Relaxed structures: Hf2ZrTiO8

One point defect at a time was put into Hf2ZrTiO8: O vacancy (next to 3 Hf and 1 Zr); O interstitial; Zr interstitial. The perfect cell has 24 atoms. Its lattice was held, and the atoms relaxed.

A neutral O vacancy (next to 3 Hf and 1 Zr) in Hf2ZrTiO8 (Pm), 24-atom cell, relaxed in PBEsol (Quantum ESPRESSO):
23
Lattice="-5.2868 3.3985 0.6879 -5.2868 -3.3985 0.6879 4.3587 0 6.833" pbc="T T T"
Ti -0.162 0.01 0.364
O -4.524 -1.699 0.677
O -4.543 1.699 0.69
Ti -5.448 -0.01 1.052
Hf -2.76 -1.699 1.876
Hf -2.775 1.699 1.88
O -1.231 -0.045 2.03
O -3.841 0 2.255
O -6.518 0.045 2.718
O -9.128 0 2.943
O -2.064 1.699 3.895
Hf -0.557 0.029 4.075
O -4.746 -1.699 4.303
O -4.876 1.699 4.357
Hf -5.844 -0.029 4.763
O 1.075 0.006 5.381
Zr -3.111 -1.699 5.673
Zr -3.161 1.699 5.679
O -1.618 -0.035 5.858
O -4.212 -0.006 6.069
O -6.905 0.035 6.546
O -2.587 -1.699 7.717
O -2.622 1.699 7.672

A neutral O interstitial in Hf2ZrTiO8 (Pm), 24-atom cell, relaxed in PBEsol (Quantum ESPRESSO):
25
Lattice="-5.2868 3.3985 0.6879 -5.2868 -3.3985 0.6879 4.3587 0 6.833" pbc="T T T"
Ti -0.306 -0.105 0.334
O -4.531 1.675 0.687
O -4.374 -1.259 0.75
O -6.973 -1.89 0.942
O -7.004 1.672 0.942
Ti -5.539 0.209 1.126
Hf -2.795 1.709 1.936
Hf -2.748 -1.647 2.052
O -1.228 -0.098 2.101
O -3.874 0.055 2.423
O -6.563 -0.021 2.771
O -9.182 0.059 2.793
O -2.103 1.604 3.903
O -2.066 -1.78 4.013
Hf -0.604 -0.086 4.172
O -4.808 -1.842 4.345
O -4.845 1.613 4.381
Hf -5.854 -0.142 4.794
O 1.02 -0.102 5.444
Zr -3.218 1.569 5.687
Zr -3.136 -1.858 5.762
O -1.736 3.087 5.844
O -4.203 -0.194 6.038
O -1.673 0 5.994
O -0.399 -2.226 6.658

A neutral Zr interstitial in Hf2ZrTiO8 (Pm), 24-atom cell, relaxed in PBEsol (Quantum ESPRESSO):
25
Lattice="-5.2868 3.3985 0.6879 -5.2868 -3.3985 0.6879 4.3587 0 6.833" pbc="T T T"
Ti -0.236 0 0.256
O -4.64 -1.765 0.66
O -4.64 1.765 0.66
Ti -5.868 0 1.112
O -1.46 0 1.826
O 1.132 0 1.815
Hf -2.959 -1.744 2.143
O -4.033 0 2.118
Hf -2.959 1.744 2.143
O -6.808 0 2.876
Hf -0.227 0 3.496
O -1.734 -1.548 3.882
O -1.734 1.548 3.882
O -4.494 -1.519 4.067
O -4.494 1.519 4.067
Hf -5.725 0 4.72
O 1.412 0 4.741
Zr -2.911 -1.589 5.604
Zr -2.911 1.589 5.604
O -1.367 0 5.947
O -4.095 0 6.003
O -6.784 0 6.523
Zr 0.793 0 6.832
O -2.934 -1.666 7.7
O -2.934 1.666 7.7
